Relaxed structures: Y5CoAg4

In Y5CoAg4, every Ag atom was replaced by Li, Pd, Au or Hg. Each began in the structure of Y5CoAg4, and the atoms and the lattice relaxed within its symmetry.

Y5CoAg4 (P4/mmm), spin-polarized, relaxed in PBEsol:
{"group": "P4/mmm", "cell": {"a": 3.469, "c": 18.246}, "sites": [["Ag", "2h", 0.5, 0.5, 0.1023], ["Ag", "2h", 0.5, 0.5, 0.3079], ["Co", "1d", 0.5, 0.5, 0.5], ["Y", "1a", 0, 0, 0], ["Y", "2g", 0, 0, 0.2051], ["Y", "2g", 0, 0, 0.4124]]}

Y5CoLi4 (P4/mmm), spin-polarized, relaxed in PBEsol:
{"group": "P4/mmm", "cell": {"a": 3.472, "c": 19.306}, "sites": [["Co", "1d", 0.5, 0.5, 0.5], ["Li", "2h", 0.5, 0.5, 0.1025], ["Li", "2h", 0.5, 0.5, 0.3099], ["Y", "1a", 0, 0, 0], ["Y", "2g", 0, 0, 0.2044], ["Y", "2g", 0, 0, 0.4188]]}

Y5CoPd4 (P4/mmm), spin-polarized, relaxed in PBEsol:
{"group": "P4/mmm", "cell": {"a": 3.424, "c": 17.265}, "sites": [["Co", "1d", 0.5, 0.5, 0.5], ["Pd", "2h", 0.5, 0.5, 0.102], ["Pd", "2h", 0.5, 0.5, 0.3036], ["Y", "1a", 0, 0, 0], ["Y", "2g", 0, 0, 0.2028], ["Y", "2g", 0, 0, 0.4066]]}

Y5CoAu4 (P4/mmm), spin-polarized, relaxed in PBEsol:
{"group": "P4/mmm", "cell": {"a": 3.48, "c": 17.778}, "sites": [["Au", "2h", 0.5, 0.5, 0.1018], ["Au", "2h", 0.5, 0.5, 0.3079], ["Co", "1d", 0.5, 0.5, 0.5], ["Y", "1a", 0, 0, 0], ["Y", "2g", 0, 0, 0.2045], ["Y", "2g", 0, 0, 0.4097]]}

Y5CoHg4 (P4/mmm), spin-polarized, relaxed in PBEsol:
{"group": "P4/mmm", "cell": {"a": 3.541, "c": 18.542}, "sites": [["Co", "1d", 0.5, 0.5, 0.5], ["Hg", "2h", 0.5, 0.5, 0.1039], ["Hg", "2h", 0.5, 0.5, 0.3102], ["Y", "1a", 0, 0, 0], ["Y", "2g", 0, 0, 0.208], ["Y", "2g", 0, 0, 0.415]]}

Y5CoPd4 (P4/mmm), held on the lattice of Y5CoAg4, spin-polarized, relaxed in r2SCAN:
{"group": "P4/mmm", "cell": {"a": 3.552, "c": 18.224}, "sites": [["Co", "1d", 0.5, 0.5, 0.5], ["Pd", "2h", 0.5, 0.5, 0.1022], ["Pd", "2h", 0.5, 0.5, 0.3006], ["Y", "1a", 0, 0, 0], ["Y", "2g", 0, 0, 0.2016], ["Y", "2g", 0, 0, 0.4048]]}

Y5CoPd4 (P4/mmm), held on the lattice of Y5CoAg4, spin-polarized, relaxed in PBEsol:
{"group": "P4/mmm", "cell": {"a": 3.469, "c": 18.245}, "sites": [["Co", "1d", 0.5, 0.5, 0.5], ["Pd", "2h", 0.5, 0.5, 0.1015], ["Pd", "2h", 0.5, 0.5, 0.3018], ["Y", "1a", 0, 0, 0], ["Y", "2g", 0, 0, 0.2028], ["Y", "2g", 0, 0, 0.4074]]}
